Computed properties of In4GaAs4N (I4/m)

This crystal was derived from In4GaN5 (I4/m; itself made from InN by substitution) by replacing 80% of the N by As in an ordered pattern.

Structure relaxed by r2SCAN in the program VASP. Relaxed separately: PBEsol (VASP) and the machine-learned potential PET-MAD-S 1.6.

Computing times, on virtual CPUs of a shared Intel Xeon server
Method | k-points | One run
r2SCAN (VASP) | 7×7×7 | 3.2 min on 6 CPUs
PBEsol (VASP) | 7×7×7 | 3.8 min on 2 CPUs
SCAN+rVV10 (VASP) | 7×7×7 | 12 min on 2 CPUs
HSE06 (VASP) | 4×4×4 | 27 min on 16 CPUs
PET-MAD-S 1.6 | n/a | under 1 s on 1 CPU
One run is the wall time to compute the 10-atom cell from scratch, at fixed geometry with those k-points, plus any analysis of its bands, orbitals and charges, which differs between methods.

A machine-learned potential finds that this structure, once disturbed, distorts and gains at least 80 meV per atom. The density of states is a broadened average over interpolated bands, and can be 20% or more from the value at the Fermi level itself.

The crystal is tetragonal (I4/m). Its primitive cell in POSCAR format:
In4GaAs4N
1.0
-4.2756 -2.7738 4.2756
4.2756 -2.7738 -4.2756
4.2756 2.7738 4.2756
N As Ga In
1 4 1 4
Direct
0 0 0
0.5891 0.2104 0.7994
0.2104 0.4109 0.6213
0.7896 0.5891 0.3787
0.4109 0.7896 0.2006
0.5 0.5 0
0.0864 0.7447 0.831
0.7447 0.9136 0.6583
0.2553 0.0864 0.3417
0.9136 0.2553 0.169

Property | r2SCAN | PBEsol | PET-MAD-S 1.6
Formation energy (eV/atom) | 0.015 | 0.075 | 0.016
Volume per atom (Å³) | 20.28 | 19.94 | 20.20
Bulk modulus (GPa) | n/a | n/a | 71
Density of states within 0.4 eV of E_F (states/eV per atom) | 0.37 | 0.40 | n/a

It has no band gap in r2SCAN.

At 0 K, PET-MAD-S 1.6 finds it unstable, with imaginary vibration at the zone centre (down to 259i cm⁻¹).